Computed properties of HfZrMoN3 (I4mm)

This crystal was built from HfTiMoN3 (I4mm; itself made from TiN by substitution) by replacing Ti by Zr.

VASP relaxed the cell in PBEsol, with PBE PAW potentials (N, Zr_sv, Mo_sv, Hf_pv), a 520 eV cutoff, Gaussian smearing of 0.1 eV. A copy was also relaxed with the machine-learned potential MACE-MPA-0.

Computing times, on virtual CPUs of a shared server
Method | k-points | One run
PBEsol (VASP) | 11×11×11 | 2.1 min on 2 CPUs
MACE-MPA-0 | n/a | under 1 s on 1 CPU
One run is the wall time to compute the 6-atom cell from scratch, at fixed geometry with those k-points, plus any analysis of its bands, orbitals and charges, which differs between methods.

A machine-learned potential finds that this structure, once disturbed, distorts and gains at least 29 meV per atom. In a related crystal, the density of states at E_F still moved on a denser k-mesh. The density of states is a broadened average over interpolated bands, and can be 20% or more from the value at the Fermi level itself.

Property | Method and value
Formation energy (eV/atom) | PBEsol gives −1.445, MACE-MPA-0 gives −1.290
Volume per atom (Å³) | PBEsol gives 11.07, MACE-MPA-0 gives 11.51
Bulk modulus (GPa) | MACE-MPA-0 gives 289
Density of states at E_F (states/eV per atom) | PBEsol gives 0.41

It has no band gap in PBEsol, and the states at the Fermi level are mainly Mo d.

At 0 K, MACE-MPA-0 finds it unstable, with imaginary vibration in a supercell of 24 atoms (down to 83i cm⁻¹).

The crystal is tetragonal (I4mm). Its primitive cell in fractional coordinates:
a, b, c = 3.143, 3.143, 7.083 Å; α, β, γ = 102.82°, 77.18°, 90°
N 0.8338 0.1662 0.3324
N 0.1715 0.8285 0.6569
N 0.4939 0.5061 0.0122
Zr 0.0112 0.9888 0.9776
Mo 0.6621 0.3379 0.6758
Hf 0.3274 0.6726 0.3452